Monoclinic Li2SO3 from first principles

Li2SO3 was built from Li2TeO3 (Cc; itself made from Ag2TeS3 by substitution) by replacing Te by S.

LDA: plane-wave DFT (VASP), gave the structure
HSE06@PBE: hybrid DFT (GPAW), at the LDA geometry
MACE-MPA-0: machine-learned potential, relaxed for itself

Computing times, on virtual CPUs of a shared server
Method | k-points | One run
LDA (VASP) | 6×6×5 | not given
r2SCAN (VASP) | 6×6×5 | not given
HSE06@PBE (GPAW) | 4×4×3 | 6.6 min on 2 CPUs
MACE-MPA-0 | n/a | under 1 s on 1 CPU
One run is the wall time to compute the 12-atom cell from scratch, at fixed geometry with those k-points, plus any analysis of its bands, orbitals and charges, which differs between methods.

The HSE06@PBE k-mesh misses a band edge, which was reached by a step of 0.26 eV along the LDA bands. The formation energy's elemental references include the S8 molecule. In LDA, the valence edge lies off the points of symmetry and was only roughly located, which at times puts the hole mass 10% or more off.

data_Li2SO3
_symmetry_space_group_name_H-M 'Cc'
_symmetry_Int_Tables_number 9
_cell_length_a 5.046
_cell_length_b 8.737
_cell_length_c 5.7
_cell_angle_alpha 90
_cell_angle_beta 107.17
_cell_angle_gamma 90
loop_
_atom_site_label
_atom_site_fract_x
_atom_site_fract_y
_atom_site_fract_z
Li1 0.3617 0.5542 0.4128
Li2 0.3889 0.218 0.4531
O1 0.1937 0.5997 0.059
O2 0.2331 0.0116 0.4352
O3 0.2958 0.2536 0.0811
S1 0.3869 0.1344 0.9177

Li has 4 O at 1.88 to 2.06 Å; S has 3 O at 1.51 to 1.55 Å.

At 0 K, LDA finds no imaginary vibration at the zone centre.

Property | Method and value
Band gap (eV) | LDA gives 4.69, HSE06@PBE gives 6.31
Formation energy (eV/atom) | LDA gives −2.089, MACE-MPA-0 gives −1.876
Volume per atom (Å³) | LDA gives 10.00, MACE-MPA-0 gives 11.24
Mean static permittivity | LDA gives 6.9
Bulk modulus (GPa) | LDA gives 63, MACE-MPA-0 gives 53
Harmonic-mean hole mass (m_e) | LDA gives 2.02

In LDA the gap is indirect; the valence edge is mainly O p and S p; the conduction edge is mainly O p and S p.